Relaxed structures: HfTa3C2N2

In HfTa3C2N2, every Ta atom was replaced by V, Nb or Mo. Each began in the structure of HfTa3C2N2, and the atoms and the lattice relaxed within its symmetry.

HfTa3C2N2 (P3m1), relaxed in r2SCAN:
{"group": "P3m1", "cell": {"a": 3.082, "c": 11.257}, "sites": [["C", "1c", "2/3", "1/3", 0.3749], ["C", "1c", "2/3", "1/3", 0.8698], ["Hf", "1a", 0, 0, 0.9989], ["N", "1b", "1/3", "2/3", 0.1265], ["N", "1b", "1/3", "2/3", 0.6264], ["Ta", "1a", 0, 0, 0.2517], ["Ta", "1a", 0, 0, 0.4995], ["Ta", "1a", 0, 0, 0.7523]]}

HfTa3C2N2 (P3m1), relaxed in PBEsol:
{"group": "P3m1", "cell": {"a": 3.053, "c": 11.288}, "sites": [["C", "1c", "2/3", "1/3", 0.3754], ["C", "1c", "2/3", "1/3", 0.8694], ["Hf", "1a", 0, 0, 0.9993], ["N", "1b", "1/3", "2/3", 0.1283], ["N", "1b", "1/3", "2/3", 0.6253], ["Ta", "1a", 0, 0, 0.2516], ["Ta", "1a", 0, 0, 0.4996], ["Ta", "1a", 0, 0, 0.7513]]}

HfV3C2N2 (P3m1), relaxed in PBEsol:
{"group": "P3m1", "cell": {"a": 2.921, "c": 10.488}, "sites": [["C", "1c", "2/3", "1/3", 0.3819], ["C", "1c", "2/3", "1/3", 0.8527], ["Hf", "1a", 0, 0, 0.0008], ["N", "1b", "1/3", "2/3", 0.1437], ["N", "1b", "1/3", "2/3", 0.6184], ["V", "1a", 0, 0, 0.2618], ["V", "1a", 0, 0, 0.5017], ["V", "1a", 0, 0, 0.7391]]}

HfNb3C2N2 (P3m1), relaxed in PBEsol:
{"group": "P3m1", "cell": {"a": 3.07, "c": 11.234}, "sites": [["C", "1c", "2/3", "1/3", 0.3748], ["C", "1c", "2/3", "1/3", 0.8723], ["Hf", "1a", 0, 0, 0.9998], ["N", "1b", "1/3", "2/3", 0.1246], ["N", "1b", "1/3", "2/3", 0.6257], ["Nb", "1a", 0, 0, 0.2508], ["Nb", "1a", 0, 0, 0.5004], ["Nb", "1a", 0, 0, 0.7517]]}

HfMo3C2N2 (P3m1), unstable to distortion according to a learned potential, relaxed in PBEsol:
{"group": "P3m1", "cell": {"a": 2.913, "c": 11.455}, "sites": [["C", "1c", "2/3", "1/3", 0.3784], ["C", "1c", "2/3", "1/3", 0.8631], ["Hf", "1a", 0, 0, 0.0017], ["Mo", "1a", 0, 0, 0.2555], ["Mo", "1a", 0, 0, 0.4993], ["Mo", "1a", 0, 0, 0.7472], ["N", "1b", "1/3", "2/3", 0.1349], ["N", "1b", "1/3", "2/3", 0.6198]]}

HfV3C2N2 (P3m1), held on the lattice of HfTa3C2N2, spin-polarized, relaxed in r2SCAN:
{"group": "P3m1", "cell": {"a": 3.082, "c": 11.258}, "sites": [["C", "1c", "2/3", "1/3", 0.3792], ["C", "1c", "2/3", "1/3", 0.8596], ["Hf", "1a", 0, 0, 0.0025], ["N", "1b", "1/3", "2/3", 0.1317], ["N", "1b", "1/3", "2/3", 0.6188], ["V", "1a", 0, 0, 0.2614], ["V", "1a", 0, 0, 0.5019], ["V", "1a", 0, 0, 0.745]]}

HfV3C2N2 (P3m1), held on the lattice of HfTa3C2N2, spin-polarized, relaxed in PBEsol:
{"group": "P3m1", "cell": {"a": 3.053, "c": 11.289}, "sites": [["C", "1c", "2/3", "1/3", 0.3789], ["C", "1c", "2/3", "1/3", 0.8548], ["Hf", "1a", 0, 0, 0.0028], ["N", "1b", "1/3", "2/3", 0.1394], ["N", "1b", "1/3", "2/3", 0.6169], ["V", "1a", 0, 0, 0.2624], ["V", "1a", 0, 0, 0.5018], ["V", "1a", 0, 0, 0.743]]}
